Relaxed structures: V6Ga2C

Biaxial strain was applied to V6Ga2C in the (100) plane. Positive strain is tensile. Indices refer to the conventional cell of the ordered crystal (I4/mmm). The atoms and the rest of the lattice relaxed, so that the only stress is the imposed one.

V6Ga2C (I4/mmm), -1.5% biaxial strain in the (100) plane, relaxed in r2SCAN (VASP) (doubtful: the cells may differ in a second way, such as a distortion that only some of them made, so their differences needn't come from the stated change):
{"group": "Immm", "cell": {"a": 5.666, "b": 5.916, "c": 6.838}, "sites": [["C", "2a", 0, 0, 0], ["Ga", "4j", 0, 0.5, 0.2414], ["V", "4i", 0, 0, 0.2858], ["V", "8n", 0.2464, 0.2545, 0.5]]}

V6Ga2C (I4/mmm), -1.5% biaxial strain in the (100) plane, relaxed in PBEsol (GPAW) (doubtful: the cells may differ in a second way, such as a distortion that only some of them made, so their differences needn't come from the stated change):
{"group": "Immm", "cell": {"a": 5.651, "b": 5.881, "c": 6.79}, "sites": [["C", "2a", 0, 0, 0], ["Ga", "4j", 0, 0.5, 0.2418], ["V", "4i", 0, 0, 0.287], ["V", "8n", 0.2472, 0.2554, 0.5]]}

V6Ga2C (I4/mmm), -0.75% biaxial strain in the (100) plane, relaxed in r2SCAN (VASP) (doubtful: the cells may differ in a second way, such as a distortion that only some of them made, so their differences needn't come from the stated change):
{"group": "Immm", "cell": {"a": 5.709, "b": 5.853, "c": 6.89}, "sites": [["C", "2a", 0, 0, 0], ["Ga", "4j", 0, 0.5, 0.2434], ["V", "4i", 0, 0, 0.285], ["V", "8n", 0.2469, 0.2534, 0.5]]}

V6Ga2C (I4/mmm), -0.75% biaxial strain in the (100) plane, relaxed in PBEsol (GPAW) (doubtful: the cells may differ in a second way, such as a distortion that only some of them made, so their differences needn't come from the stated change):
{"group": "Immm", "cell": {"a": 5.694, "b": 5.818, "c": 6.842}, "sites": [["C", "2a", 0, 0, 0], ["Ga", "4j", 0, 0.5, 0.2444], ["V", "4i", 0, 0, 0.2862], ["V", "8n", 0.2481, 0.2538, 0.5]]}

V6Ga2C (I4/mmm), +0.75% biaxial strain in the (100) plane, relaxed in r2SCAN (VASP) (doubtful: the cells may differ in a second way, such as a distortion that only some of them made, so their differences needn't come from the stated change):
{"group": "Immm", "cell": {"a": 5.653, "b": 5.795, "c": 6.994}, "sites": [["C", "2a", 0, 0, 0], ["Ga", "4j", 0, 0.5, 0.2436], ["V", "4i", 0, 0, 0.2825], ["V", "8n", 0.2452, 0.2521, 0.5]]}

V6Ga2C (I4/mmm), +0.75% biaxial strain in the (100) plane, relaxed in PBEsol (GPAW) (doubtful: the cells may differ in a second way, such as a distortion that only some of them made, so their differences needn't come from the stated change):
{"group": "Immm", "cell": {"a": 5.655, "b": 5.78, "c": 6.945}, "sites": [["C", "2a", 0, 0, 0], ["Ga", "4j", 0, 0.5, 0.2443], ["V", "4i", 0, 0, 0.2839], ["V", "8n", 0.2465, 0.2528, 0.5]]}

V6Ga2C (I4/mmm), +1.5% biaxial strain in the (100) plane, relaxed in r2SCAN (VASP) (doubtful: the cells may differ in a second way, such as a distortion that only some of them made, so their differences needn't come from the stated change):
{"group": "Immm", "cell": {"a": 5.602, "b": 5.838, "c": 7.046}, "sites": [["C", "2a", 0, 0, 0], ["Ga", "4j", 0, 0.5, 0.2422], ["V", "4i", 0, 0, 0.2816], ["V", "8n", 0.2438, 0.2523, 0.5]]}

V6Ga2C (I4/mmm), +1.5% biaxial strain in the (100) plane, relaxed in PBEsol (GPAW) (doubtful: the cells may differ in a second way, such as a distortion that only some of them made, so their differences needn't come from the stated change):
{"group": "Immm", "cell": {"a": 5.598, "b": 5.823, "c": 6.997}, "sites": [["C", "2a", 0, 0, 0], ["Ga", "4j", 0, 0.5, 0.242], ["V", "4i", 0, 0, 0.2829], ["V", "8n", 0.2445, 0.2534, 0.5]]}

V6Ga2C (I4/mmm), +1.5% biaxial strain in the (100) plane, other dimensions held, relaxed in r2SCAN (VASP):
{"group": "Immm", "cell": {"a": 5.752, "b": 5.838, "c": 7.046}, "sites": [["C", "2a", 0, 0, 0], ["Ga", "4j", 0, 0.5, 0.2455], ["V", "4i", 0, 0, 0.2827], ["V", "8n", 0.2469, 0.2517, 0.5]]}

V6Ga2C (I4/mmm), +1.5% biaxial strain in the (100) plane, other dimensions held, relaxed in PBEsol (GPAW):
{"group": "Immm", "cell": {"a": 5.737, "b": 5.823, "c": 6.997}, "sites": [["C", "2a", 0, 0, 0], ["Ga", "4j", 0, 0.5, 0.2458], ["V", "4i", 0, 0, 0.2841], ["V", "8n", 0.248, 0.2525, 0.5]]}
